Relaxed structures: Ti2VO5

In Ti2VO5, one Ti atom in 8 was replaced by Sn, Hf or Pb. All runs used one cell of 32 atoms, in which the atoms and the lattice relaxed.

Ti2VO5 (C2/c), spin-polarized, relaxed in r2SCAN:
{"group": "C2/c", "cell": {"a": 10.112, "b": 5.04, "c": 7.097, "beta": 110.98}, "sites": [["O", "4e", 0, 0.2043, 0.75], ["O", "8f", 0.0839, 0.3495, 0.4425], ["O", "8f", 0.1936, 0.1648, 0.1615], ["Ti", "8f", 0.1316, 0.487, 0.7156], ["V", "4a", 0, 0, 0]]}

Ti2VO5 (started in C2/c), spin-polarized, relaxed in PBEsol (doubtful: it relaxed to a cell whose proportions differ from the given one's by over 8%):
{"group": "P-1", "cell": {"a": 4.933, "b": 5.618, "c": 7.098, "alpha": 109.27, "beta": 90.01, "gamma": 116.0}, "sites": [["O", "2i", 0.0368, 0.3842, 0.6554], ["O", "2i", 0.1895, 0.9999, 0.75], ["O", "2i", 0.2626, 0.8342, 0.0586], ["O", "2i", 0.3473, 0.3839, 0.1556], ["O", "2i", 0.428, 0.1655, 0.4414], ["Ti", "2i", 0.365, 0.7425, 0.7861], ["Ti", "2i", 0.3771, 0.7425, 0.2862], ["V", "1a", 0, 0, 0], ["V", "1b", 0, 0, 0.5]]}

Sn substituting for Ti in Ti2VO5 (C2/c), 1 in 8, spin-polarized, relaxed in r2SCAN:
32
Lattice="5.0928 -2.5353 -0.013 2.5479 2.5355 6.6505 -2.5441 -5.0692 6.6625" pbc="T T T"
O 1.528 -0.829 1.069
O 4.434 -1.526 1.642
O -0.283 -1.784 2.944
V 3.825 -2.557 3.331
O 2.82 -0.789 3.692
O 0.31 -4.228 4.4
O 5.379 -1.684 4.388
Ti -0.483 -2.473 4.768
Ti 4.616 0.057 4.787
O 3.178 -3.581 4.998
Ti 1.762 -5.002 5.193
Ti 1.762 0.077 5.203
O 0.965 -1.691 5.567
O 3.556 -5.893 6.225
O 3.539 -0.745 6.253
V 2.533 -2.486 6.632
V 2.515 2.478 6.604
O 1.586 -4.312 7.038
O 1.539 0.75 7.038
O 4.127 -3.279 7.699
Sn 3.339 -5.097 8.105
Ti 3.325 -0.088 8.089
O 1.911 -1.49 8.316
Ti 5.6 -2.554 8.547
Ti 0.431 -5.183 8.554
O 4.809 -0.807 8.898
O -0.188 -3.436 8.954
O 2.281 -4.292 9.664
V 1.294 -2.495 9.988
O 5.356 -3.29 10.356
O 0.654 -3.58 11.629
O 3.527 -4.224 12.229

Sn substituting for Ti in Ti2VO5 (C2/c), 1 in 8, spin-polarized, relaxed in PBEsol (doubtful: it relaxed to a cell whose proportions differ from the given one's by over 8%):
32
Lattice="5.0922 -2.4917 -0.0369 2.5114 2.4821 6.6138 -2.5677 -4.9672 6.6506" pbc="T T T"
O 1.519 -0.757 1.011
O 4.442 -1.56 1.611
O 2.239 -3.219 2.268
O -0.302 -1.716 2.924
V 3.804 -2.515 3.309
O 2.821 -0.805 3.673
O 5.361 -1.697 4.302
O 0.295 -4.19 4.35
Ti -0.547 -2.461 4.728
Ti 4.572 0.01 4.736
O 3.149 -3.44 4.968
Ti 1.76 -4.928 5.192
Ti 1.766 0.014 5.182
O 0.92 -1.708 5.591
O 3.514 -5.81 6.192
O 3.496 -0.752 6.202
V 2.489 2.407 6.549
V 2.478 -2.419 6.594
O 1.564 -4.207 7.015
O 1.501 0.746 7.001
O 4.065 -3.156 7.624
Ti 3.235 -0.057 8.025
Sn 3.338 -4.99 8.081
O 1.861 -1.528 8.281
Ti 0.436 -5.106 8.502
Ti 5.566 -2.443 8.507
O -0.179 -3.355 8.961
O 2.228 -4.196 9.617
V 1.266 -2.434 9.953
O 5.312 -3.25 10.296
O 0.61 -3.436 11.578
O 3.477 -4.185 12.202

Hf substituting for Ti in Ti2VO5 (C2/c), 1 in 8, spin-polarized, relaxed in r2SCAN:
32
Lattice="5.1081 -2.5387 -0.0113 2.5529 2.5297 6.6498 -2.5427 -5.0623 6.6612" pbc="T T T"
O 1.532 -0.833 1.065
O 4.442 -1.526 1.652
O -0.282 -1.775 2.937
V 3.827 -2.557 3.337
O 2.829 -0.788 3.698
O 0.325 -4.228 4.404
O 5.391 -1.686 4.389
Ti -0.483 -2.486 4.751
Ti 4.617 0.064 4.791
O 3.193 -3.581 4.996
Ti 1.781 -4.998 5.211
Ti 1.754 0.071 5.2
O 0.969 -1.692 5.56
O 3.563 -5.875 6.217
O 3.535 -0.753 6.258
V 2.533 -2.505 6.631
V 2.52 2.488 6.613
O 1.579 -4.318 7.035
O 1.542 0.753 7.03
O 4.149 -3.262 7.689
Hf 3.401 -5.101 8.122
Ti 3.331 -0.09 8.084
O 1.917 -1.49 8.315
Ti 0.463 -5.207 8.544
Ti 5.618 -2.544 8.543
O 4.815 -0.808 8.901
O -0.157 -3.453 8.952
O 2.298 -4.291 9.661
V 1.316 -2.504 10.002
O 5.377 -3.294 10.338
O 0.651 -3.576 11.637
O 3.54 -4.23 12.231

Hf substituting for Ti in Ti2VO5 (C2/c), 1 in 8, spin-polarized, relaxed in PBEsol (doubtful: it relaxed to a cell whose proportions differ from the given one's by over 8%):
32
Lattice="5.1065 -2.4915 -0.0361 2.514 2.471 6.6104 -2.5659 -4.9511 6.6479" pbc="T T T"
O 1.523 -0.75 1.009
O 4.442 -1.559 1.619
O 2.233 -3.217 2.271
O -0.301 -1.703 2.917
V 3.799 -2.514 3.308
O 2.824 -0.798 3.679
O 5.365 -1.7 4.303
O 0.314 -4.189 4.355
Ti -0.546 -2.473 4.707
Ti 4.573 0.017 4.733
O 3.158 -3.428 4.961
Ti 1.788 -4.917 5.208
Ti 1.752 0.005 5.176
O 0.932 -1.706 5.58
O 3.522 -5.773 6.187
O 3.493 -0.756 6.199
V 2.486 -2.439 6.594
V 2.49 2.42 6.56
O 1.555 -4.207 7.017
O 1.508 0.746 6.99
O 4.094 -3.163 7.607
Ti 3.237 -0.056 8.016
Hf 3.384 -4.985 8.087
O 1.876 -1.535 8.28
Ti 0.462 -5.106 8.495
Ti 5.586 -2.434 8.498
O -0.167 -3.351 8.962
O 2.243 -4.189 9.599
V 1.286 -2.436 9.966
O 5.334 -3.248 10.278
O 0.611 -3.422 11.584
O 3.491 -4.192 12.199

Pb substituting for Ti in Ti2VO5 (C2/c), 1 in 8, spin-polarized, relaxed in r2SCAN:
32
Lattice="5.143 -2.5857 0.0715 2.6585 2.5341 6.7334 -2.4179 -5.0879 6.6636" pbc="T T T"
O 1.538 -0.86 1.115
O 4.423 -1.688 1.728
O 2.331 -3.241 2.377
O -0.244 -1.769 2.94
V 3.943 -2.563 3.447
O 2.936 -0.853 3.826
O 0.413 -4.264 4.362
O 5.529 -1.76 4.535
Ti -0.428 -2.557 4.714
Ti 4.768 0.004 4.917
O 3.272 -3.646 5.058
Ti 1.867 -0.028 5.241
Ti 1.884 -5.09 5.265
O 0.983 -1.73 5.619
O 3.582 -6.039 6.027
O 3.567 -0.761 6.347
V 2.596 -2.529 6.712
V 7.766 -0.059 6.819
O 1.569 -4.382 7.001
O 1.713 0.752 7.089
O 4.296 -2.843 7.711
Pb 3.882 -5.087 8.238
Ti 3.441 -0.154 8.201
O 2 -1.513 8.415
Ti 0.672 -5.34 8.541
Ti 5.716 -2.428 8.659
O 0.305 -3.677 9.221
O 2.583 -4.29 9.978
V 1.512 -2.58 10.15
O 5.515 -3.37 10.353
O 0.884 -3.588 11.784
O 3.777 -4.313 12.441

Pb substituting for Ti in Ti2VO5 (C2/c), 1 in 8, spin-polarized, relaxed in PBEsol (doubtful: it relaxed to a cell whose proportions differ from the given one's by over 8%):
32
Lattice="5.1387 -2.5524 0.0611 2.6343 2.4838 6.6896 -2.4285 -5.021 6.646" pbc="T T T"
O 1.538 -0.805 1.077
O 4.427 -1.706 1.727
O 2.32 -3.166 2.394
O -0.262 -1.714 2.909
V 3.924 -2.533 3.435
O 2.933 -0.874 3.801
O 5.472 -1.771 4.485
Ti -0.461 -2.583 4.668
Ti 4.708 0.009 4.863
O 3.254 -3.546 5.044
Ti 1.827 -0.055 5.211
Ti 1.898 -5.046 5.27
O 0.993 -1.748 5.601
O 3.586 -6 6.016
O 3.525 -0.768 6.293
V 2.574 -2.484 6.671
V 7.739 -0.09 6.753
O 1.596 -4.295 7.001
O 1.671 0.734 7.048
O 4.233 -2.783 7.651
Ti 3.398 -0.127 8.141
Pb 3.872 -5.029 8.187
O 1.966 -1.543 8.349
Ti 0.675 -5.256 8.523
Ti 5.681 -2.376 8.607
O 0.26 -3.631 9.239
O 2.526 -4.245 9.877
V 1.507 -2.535 10.101
O 5.526 -3.359 10.303
O 3.076 -1.784 11.028
O 0.871 -3.524 11.745
O 3.761 -4.322 12.381
